Magnetic moments of NdMn4Bi12 (Im-3)

The starting structure is that of SmOs4Sb12 (Im-3), with Sm replaced by Nd, Os replaced by Mn, and Sb replaced by Bi.

VASP relaxed the atoms and the lattice in PBE, with PBE PAW potentials (Mn_pv, Nd_3, Bi), a 520 eV cutoff, Gaussian smearing of 0.1 eV and 4×4×4 k-points along the computed cell's own vectors. The spins are collinear and spin–orbit coupling is left out, so no moment has an orbital part. An atom's moment is the part within a sphere round it, so the atoms' moments needn't add up to the cell's. In a test, such moments on V to Ni lay typically 0.2 to 0.4 μB from measured ordered moments. In a test, a search of spin orders like the one below ended with antiparallel spins for three in four known antiferromagnets, and with parallel ones for seven in eight ferromagnets.

Computing times, on virtual CPUs of a shared Intel Xeon server
Method | k-points | Work | Runs | Total CPU time
PBE (VASP) | 4×4×4 | 1 cell of 17 atoms, relaxed | 5 | 1.9 h
A total includes any relaxation, mostly from another method's geometry, and further runs for band edges, spin states, other properties or references, whose cells and meshes can differ.

The 4f electrons of Nd are frozen in the core, as in Nd³⁺, so no computed moment includes theirs. By Hund's rules the free ion has 3.27 μB, from spin and orbit together, and a crystal's field can lower that. The PBE formation energy is against the pure elements, each relaxed by the same method, and has no fitted corrections. In a test on known compounds, such values lay typically 0.05 eV per atom from measured enthalpies, and over 0.18 in one case of ten.

The crystal is cubic, Im-3 (No. 204), with a = 9.980 Å. These and the sites are of the conventional cell, and the computed one has 17 atoms.

Element | Site | Position | Spin moment in PBE, without the 4f electrons of Nd (μB)
Mn | 8c | 1/4, 1/4, 1/4 | 3.30
Nd | 2a | 0, 0, 0 | −0.07
Bi | 24g | 0, 0.3309, 0.1570 | −0.10

Net spin moment of the 17-atom cell, without the 4f electrons of Nd: PBE gives 12.40 μB
Formation energy: PBE gives 0.073 eV/atom
Volume: PBE gives 29.24 Å³ per atom

In PBE the state given has parallel spins, and no gap or one of under 0.1 eV. Its spins started with sizes of 4 μB on Mn. The crystal was first relaxed from a start with parallel spins, and two other patterns of signs were then tried at that geometry. The first state is the one given. The nearest other had antiparallel spins that don't cancel, with a net moment of 5.45 μB for this cell, and lay 4 meV per atom of Mn above it. So small a difference leaves the true order open. The relaxation kept the symmetry of the atoms and their starting spins. Any distortions of under 0.02 Å were then averaged out.

As the formation energy is positive, the crystal is unstable against its elements in this method.